Relaxed structures: TiTa8

Films of TiTa8 were cut with (100) or (110) faces. Each has the bulk's composition, and bare surfaces. The in-plane lattice was held at the bulk's, and all atoms relaxed.

The (110) surface of TiTa8 (I4/mmm), 13.9 Å film, relaxed in r2SCAN:
18
Lattice="7.1827 -0.0002 0 -0.7586 3.2129 0 0 0 24.5669" pbc="T T F"
Ta 0 0 6.551
Ta 4.56 1.077 6.588
Ta 1.864 2.136 6.588
Ta 2.259 0.533 8.791
Ti -0.379 1.606 8.764
Ta 4.165 2.679 8.791
Ta 0 0 11.132
Ta 4.554 1.075 11.109
Ta 1.87 2.138 11.109
Ta -0.379 1.606 13.435
Ta 2.25 0.531 13.458
Ta 4.175 2.682 13.458
Ti 0 0 15.803
Ta 4.544 1.073 15.776
Ta 1.88 2.14 15.776
Ta 2.243 0.53 17.979
Ta -0.379 1.606 18.016
Ta 4.181 2.683 17.979

The (110) surface of TiTa8 (I4/mmm), 13.9 Å film, relaxed in PBEsol:
18
Lattice="7.1282 0 0 -0.7527 3.1882 0 0 0 24.5669" pbc="T T F"
Ta 0 0 6.594
Ta 4.522 1.068 6.62
Ta 1.853 2.121 6.62
Ta 2.24 0.529 8.815
Ti -0.376 1.594 8.791
Ta 4.136 2.659 8.815
Ta 0 0 11.131
Ta 4.519 1.067 11.114
Ta 1.856 2.121 11.114
Ta -0.376 1.594 13.436
Ta 2.233 0.527 13.453
Ta 4.143 2.661 13.453
Ti 0 0 15.776
Ta 4.512 1.065 15.751
Ta 1.863 2.123 15.751
Ta 2.23 0.526 17.947
Ta 4.146 2.662 17.947
Ta -0.376 1.594 17.973
